Relaxed structures: Ag2Cu3NiSn2

In Ag2Cu3NiSn2 at 3 GPa, every Sn atom was replaced by Al, Si or In. Each began in the structure of Ag2Cu3NiSn2, and the atoms and the lattice relaxed at 3 GPa within its symmetry.

Ag2Cu3NiAl2 (R3m), at 3 GPa, relaxed in PBE:
{"group": "R3m", "cell": {"a": 4.242, "c": 20.868}, "sites": [["Ag", "3a", 0, 0, 0.1243], ["Ag", "3a", 0, 0, 0.8747], ["Al", "3a", 0, 0, 0.5029], ["Al", "3a", 0, 0, 0.9978], ["Cu", "3a", 0, 0, 0.2595], ["Cu", "3a", 0, 0, 0.377], ["Cu", "3a", 0, 0, 0.7405], ["Ni", "3a", 0, 0, 0.6234]]}

Ag2Cu3NiSi2 (R3m), at 3 GPa, relaxed in PBE:
{"group": "R3m", "cell": {"a": 4.219, "c": 20.674}, "sites": [["Ag", "3a", 0, 0, 0.1237], ["Ag", "3a", 0, 0, 0.8732], ["Cu", "3a", 0, 0, 0.2614], ["Cu", "3a", 0, 0, 0.3797], ["Cu", "3a", 0, 0, 0.7386], ["Ni", "3a", 0, 0, 0.6219], ["Si", "3a", 0, 0, 0.5049], ["Si", "3a", 0, 0, 0.9966]]}

Ag2Cu3NiIn2 (R3m), at 3 GPa, relaxed in PBE:
{"group": "R3m", "cell": {"a": 4.413, "c": 21.881}, "sites": [["Ag", "3a", 0, 0, 0.1247], ["Ag", "3a", 0, 0, 0.877], ["Cu", "3a", 0, 0, 0.2599], ["Cu", "3a", 0, 0, 0.6231], ["Cu", "3a", 0, 0, 0.7399], ["In", "3a", 0, 0, 0.0019], ["In", "3a", 0, 0, 0.4979], ["Ni", "3a", 0, 0, 0.3757]]}
